LaYCd6 (P4/mmm)

LaYCd6 was derived from CeCd3 (Fm-3m) by replacing Ce by Y, then making a 1 + 1 superlattice of Y and La (001) planes.

Method
Structure relaxed by PBEsol in our DFT code. Relaxed separately: the hybrid HSE06 (our DFT code), the machine-learned potential PET-OMAD-S and the hybrid HISS (our DFT code).

Computing times, on virtual CPUs of a shared AMD EPYC server
Method | k-points | One run
PBEsol (our DFT code) | 8×8×6 | 55 s on 1 CPU
r2SCAN (VASP) | 8×8×6 | not given
M11-L (VASP) | 8×8×6 | not given
HSE06 (our DFT code) | 8×8×6 | 61 s on 12 CPUs
HISS (our DFT code) | 8×8×6 | 74 s on 12 CPUs
PET-OMAD-S | n/a | under 1 s on 1 CPU
One run is the wall time to compute the 8-atom cell from scratch, at fixed geometry with those k-points, plus any analysis of its bands, orbitals and charges, which differs between methods.

HSE06 tends to make a metal's bands too wide and its moments too large, so a GGA is often nearer to measurement. HISS tends to make a metal's bands too wide and its moments too large, so a GGA is often nearer to measurement. HISS is a doubly range-separated hybrid on PBE, with exact exchange only at middle range. The density of states is a broadened average over interpolated bands, and can be 20% or more from the value at the Fermi level itself.

Properties
Property | PBEsol | HSE06 | PET-OMAD-S | HISS
Formation energy (eV/atom) | −0.314 | −0.345 | −0.276 | n/a
Volume per atom (Å³) | 22.97 | 24.18 | 23.29 | 24.07
Bulk modulus (GPa) | 65 | n/a | 56 | n/a
Density of states within 0.4 eV of E_F (states/eV per atom) | 0.37 | 0.30 | n/a | 0.28
Shear modulus (GPa) | 25 | n/a | 15 | n/a
Debye temperature from elasticity (K) | 205 | n/a | 162 | n/a

It has no band gap in PBEsol. It has none in HSE06 or HISS either.

Stability
At 0 K, PBEsol finds no imaginary vibration at the zone centre.

Structure
The crystal is tetragonal (P4/mmm). Its primitive cell in extended XYZ format, in Å:
8
Lattice="0 -5.0437 0 -5.0437 0 0 0 0 -7.2231" pbc="T T T"
Cd -2.522 -2.522 0
Cd 0 0 -3.612
Cd 0 -2.522 -5.34
Cd -2.522 0 -1.883
Cd -2.522 0 -5.34
Cd 0 -2.522 -1.883
La 0 0 0
Y -2.522 -2.522 -3.612